Crystal record: FeGaI6 (Cm)

The starting structure is a calculated one from the Open Quantum Materials Database.

HSE06+D3: hybrid DFT (VASP), gave the structure
G0W0@r2SCAN: many-body GW (VASP), at the HSE06+D3 geometry

Computing times, on virtual CPUs of a shared Intel Xeon server
Method | k-points | One run
HSE06+D3 (VASP) | 3×3×3 | not given
r2SCAN+D3(BJ) (VASP) | 4×4×4 | not given
r2SCAN (GPAW) | 4×4×4 | 12 min on 6 CPUs
mTASK (VASP) | 4×4×4 | not given
PBEsol0 (VASP) | 2×2×2 | not given
G0W0@r2SCAN (VASP) | 2×2×2 | not given
One run is the wall time to compute the 8-atom cell from scratch, at fixed geometry with those k-points, plus any analysis of its bands, orbitals and charges, which differs between methods. Semilocal runs correct the energies, forces and stresses of HSE06+D3 (VASP) for a coarse k-mesh, and a single run's time leaves them out.

A machine-learned potential finds that this structure, once disturbed, distorts and gains at least 14 meV per atom. The G0W0@r2SCAN gap is rough, as its basis and k-mesh aren't fully converged. Spin-orbit coupling is left out of the properties listed below, though the crystal holds I. HSE06+D3 (VASP): In tests on layered crystals, this functional mostly had a layer's own lattice within 1%, but put the layers 2 to 3% too far apart. The HSE06+D3 k-mesh is coarse, which can put its gap about 0.05 eV off. The spins were started parallel, and another order may lie lower.

The crystal is monoclinic (Cm). Its primitive cell in POSCAR format:
FeGaI6
1.0
6.8247 -4.2374 0.1469
6.8247 4.2374 0.1469
-4.4123 0 6.441
Fe Ga I
1 1 6
Direct
0.0025 0.0025 0.0162
0.2954 0.2954 0.1328
0.3332 0.3332 0.8545
0.4651 0.4651 0.4951
0.8243 0.8243 0.6673
0.9679 0.9679 0.2962
0.9141 0.3812 0.0697
0.3812 0.9141 0.0697

Band gap (eV): HSE06+D3 gives 2.15, G0W0@r2SCAN gives 3.25
Spin moment per atom (μB): HSE06+D3 gives 0.62
Volume per atom (Å³): HSE06+D3 gives 47.25

In HSE06+D3 the valence edge is mainly I p; the conduction edge is mainly Fe d. Rev-vdW-DF2 in the program VASP disagrees on the band gap, giving 0.34 eV. LDA in the program GPAW disagrees on the band gap, giving 0.37 eV. evGW@r2SCAN in the program VASP has no result, as its cycles of GW didn't settle. PBEsol+DMFT in the program w2dynamics has no result, as it moved more charge than its fixed density allows.

At 0 K, the machine-learned potential MACE-MPA-0+D3(BJ) finds a vibration that is very soft or unstable.